Relaxed structures: ZrSnSe4

Biaxial strain was applied to a sheet of ZrSnSe4 in its plane. Positive strain is tensile. Only the atoms relaxed in the strained cells.

A sheet of ZrSnSe4, +1.5% biaxial strain in its plane, relaxed in PBE:
6
Lattice="3.8396 0 0 0 6.8823 0 0 0 16.11" pbc="T T F"
Se 1.92 1.095 6.478
Se 0 4.617 6.487
Zr 0 0 8.055
Sn 1.92 3.441 8.055
Se 0 2.265 9.623
Se 1.92 5.787 9.632

A sheet of ZrSnSe4, +3% biaxial strain in its plane, relaxed in PBE:
6
Lattice="3.8964 0 0 0 6.984 0 0 0 16.11" pbc="T T F"
Se 1.948 1.109 6.504
Se 0 4.687 6.51
Zr 0 0 8.055
Sn 1.948 3.492 8.055
Se 0 2.297 9.6
Se 1.948 5.875 9.606

A sheet of ZrSnSe4, +6% biaxial strain in its plane, relaxed in PBE:
6
Lattice="4.0099 0 0 0 7.1874 0 0 0 16.11" pbc="T T F"
Se 2.005 1.123 6.576
Se 0 4.792 6.567
Zr 0 0 8.055
Sn 2.005 3.594 8.055
Se 0 2.395 9.543
Se 2.005 6.064 9.534
